Computed properties of Al2SbAs (Cmmm)

This crystal was built from AlAs (P42/mnm) by making a 1 + 1 superlattice of As and Sb (001) planes.

VASP relaxed the cell in HSE06, with PBE PAW potentials (Al, As, Sb_GW), a 370 eV cutoff, Gaussian smearing of 0.02 eV, 25% exact exchange screened at 0.2 1/Å, and energies, forces and stresses corrected to twice the k-points along each axis by r2SCAN's change. A copy was also relaxed with r2SCAN (VASP) and the machine-learned potential PET-OMAD-S.

Computing times, on virtual CPUs of a shared Intel Xeon server
Method | k-points | One run
HSE06 (VASP) | 4×2×2 | 4.6 min on 1 CPU
r2SCAN (VASP) | 6×3×3 | 93 s on 1 CPU
r2SCAN+D4 (VASP) | 6×3×3 | 80 s on 1 CPU
sX-LDA (VASP) | 3×2×2 | 1.9 min on 1 CPU
PET-OMAD-S | n/a | under 1 s on 1 CPU
One run is the wall time to compute the 8-atom cell from scratch, at fixed geometry with those k-points, plus any analysis of its bands, orbitals and charges, which differs between methods. Semilocal runs correct the energies, forces and stresses of HSE06 (VASP) for a coarse k-mesh, and a single run's time leaves them out.

Spin-orbit coupling is left out of the properties listed below, though the crystal holds Sb. Optical values are for the mean permittivity over polarisations, from direct transitions, broadened by 0.1 eV or more, and lack excitons, local fields and phonons. They have a k-mesh of their own (10×4×4), which can leave them a few per cent off. For HSE06 they come from its own bands, often on a coarser mesh. The onset of absorption is not the band gap. In tests on known crystals, it was typically 23% too low in PBEsol and 8% too low in r2SCAN, but 9% too high with the hybrid HSE06. The HSE06 k-mesh is coarse, which can put its gap about 0.05 eV off.

The crystal is orthorhombic (Cmmm). Its primitive cell in POSCAR format:
Al2SbAs
1.0
0 0 4.1979
7.2115 -0.1618 0
-0.1618 7.2115 0
Al Sb As
4 2 2
Direct
0 0.8154 0.8154
0 0.1846 0.1846
0.5 0.6608 0.3392
0.5 0.3392 0.6608
0 0.8123 0.1877
0 0.1877 0.8123
0.5 0.3168 0.3168
0.5 0.6832 0.6832

Band gap (eV): HSE06 gives 1.58, r2SCAN gives 1.31
Formation energy (eV/atom): HSE06 gives −0.371, r2SCAN gives −0.348, PET-OMAD-S gives −0.195
Volume per atom (Å³): HSE06 gives 27.28, r2SCAN gives 27.33, PET-OMAD-S gives 27.17
Onset of strong absorption (10 per μm), in eV: HSE06 gives 3.03, r2SCAN gives 2.75

In HSE06 the gap is nearly direct; the conduction edge is mainly Al s and As s. All-electron LDA in the program Elk disagrees on the band gap, giving 0.85 eV. PBEsol+D3(BJ) in the program VASP disagrees on the band gap, giving 0.87 eV.

At 0 K, PBEsol in the program GPAW finds no imaginary vibration at the zone centre.